Monoclinic Mg3CdPbSeTe4 from first principles

This crystal was modelled from Cd4HgSeTe4 (Imm2; itself made from CdTe by substitution) by replacing 75% of the Cd by Mg in an ordered pattern, then replacing Hg by Pb.

PBEsol: plane-wave DFT (our DFT code), gave the structure
G0W0@r2SCAN: many-body GW (VASP), at the PBEsol geometry

Computing times, on virtual CPUs of a shared AMD EPYC server
Method | k-points | One run
PBEsol (our DFT code) | 5×4×5 | 2.5 min on 1 CPU
r2SCAN (our DFT code) | 5×4×5 | 92 s on 1 CPU
HSE06 (VASP) | 3×2×3 | not given
DD-RSH-CAM (our DFT code) | 3×2×3 | 96 s on 2 CPUs
G0W0@r2SCAN (VASP) | 3×2×3 | not given
evGW0@r2SCAN (VASP) | 2×2×2 | not given
One run is the wall time to compute the 10-atom cell from scratch, at fixed geometry with those k-points, plus any analysis of its bands, orbitals and charges, which differs between methods. One run of DD-RSH-CAM (our DFT code) leaves out the run for its permittivity.

The G0W0@r2SCAN k-mesh misses a band edge, which was reached by a step of 0.33 eV along the PBEsol bands. Spin-orbit coupling is left out of the properties listed below, though the crystal holds Pb and Te.

{"space_group": "Cm (No. 8)", "abc_angstrom": [23.659, 4.623, 6.53], "angles": [90, 105.74, 90], "sites": [["Se", "2a", 0.0002, 0, 0.8046], ["Cd", "2a", 0.7049, 0, 0.6969], ["Mg", "2a", 0.0983, 0, 0.0947], ["Mg", "2a", 0.9012, 0, 0.8967], ["Mg", "2a", 0.2958, 0, 0.2877], ["Te", "2a", 0.1973, 0, 0.9369], ["Te", "2a", 0.606, 0, 0.3394], ["Te", "2a", 0.393, 0, 0.1246], ["Te", "2a", 0.804, 0, 0.5372], ["Pb", "2a", 0.4993, 0, 0.5314]]}

Band gap (eV): PBEsol gives 1.64, G0W0@r2SCAN gives 2.47
Formation energy (eV/atom): PBEsol gives −0.633
Volume per atom (Å³): PBEsol gives 34.38
Bulk modulus (GPa): PBEsol gives 36

In PBEsol the gap is indirect; the valence edge is mainly Te p and Se p. The self-consistent evGW0@r2SCAN in the program VASP gives a band gap of 2.47 eV. r2SCAN in our DFT code disagrees on the formation energy, giving −0.846 eV/atom. GAM in the program VASP disagrees on the formation energy, giving −0.428 eV/atom.

At 0 K, PBEsol finds no imaginary vibration at the zone centre.